Relaxed structures: Hf3Co2Li3

In Hf3Co2Li3, a fraction x of the Hf atoms was replaced by Ti. Every composition used one cell of 16 atoms with 6 of these sites, and the atoms and the lattice relaxed.

Hf5TiCo4Li6 (Amm2), relaxed in PBEsol (VASP):
{"group": "Amm2", "cell": {"a": 6.161, "b": 11.967, "c": 6.929}, "sites": [["Co", "8f", 0.2446, 0.1624, 0.5], ["Hf", "2b", 0.5, 0, 0.4395], ["Hf", "4d", 0, 0.2213, 0.7802], ["Hf", "4e", 0.5, 0.2226, 0.779], ["Li", "4c", 0.2458, 0, 0.7817], ["Li", "8f", 0.2452, 0.1052, 0.108], ["Ti", "2a", 0, 0, 0.4463]]}

HfTi2Co2Li3 (Ama2), relaxed in PBEsol (VASP):
{"group": "Ama2", "cell": {"a": 5.885, "b": 11.842, "c": 6.854}, "sites": [["Co", "8c", 0.0001, 0.1619, 0.4993], ["Hf", "4b", 0.25, 0.2197, 0.7817], ["Li", "4a", 0, 0, 0.7817], ["Li", "8c", 0.0006, 0.3947, 0.609], ["Ti", "4b", 0.25, 0.0002, 0.4433], ["Ti", "4b", 0.25, 0.2761, 0.2767]]}

HfTi5Co4Li6 (Amm2), relaxed in PBEsol (VASP):
{"group": "Amm2", "cell": {"a": 5.799, "b": 11.829, "c": 6.788}, "sites": [["Co", "8f", 0.2451, 0.1706, 0.4995], ["Hf", "2b", 0.5, 0, 0.5614], ["Li", "4c", 0.2467, 0, 0.2105], ["Li", "8f", 0.2453, 0.1093, 0.8942], ["Ti", "2a", 0, 0, 0.5536], ["Ti", "4d", 0, 0.2209, 0.2222], ["Ti", "4e", 0.5, 0.2219, 0.2225]]}

Ti3Co2Li3 (P-62m), relaxed in r2SCAN (VASP) (doubtful):
{"group": "P-62m", "cell": {"a": 6.856, "c": 2.863}, "sites": [["Co", "2d", "1/3", "2/3", 0.5], ["Li", "3g", 0, 0.7861, 0.5], ["Ti", "3f", 0, 0.4443, 0]]}

Ti3Co2Li3 (P-62m), relaxed in PBEsol (VASP):
{"group": "P-62m", "cell": {"a": 6.783, "c": 2.848}, "sites": [["Co", "2d", "1/3", "2/3", 0.5], ["Li", "3g", 0, 0.215, 0.5], ["Ti", "3f", 0, 0.5571, 0]]}
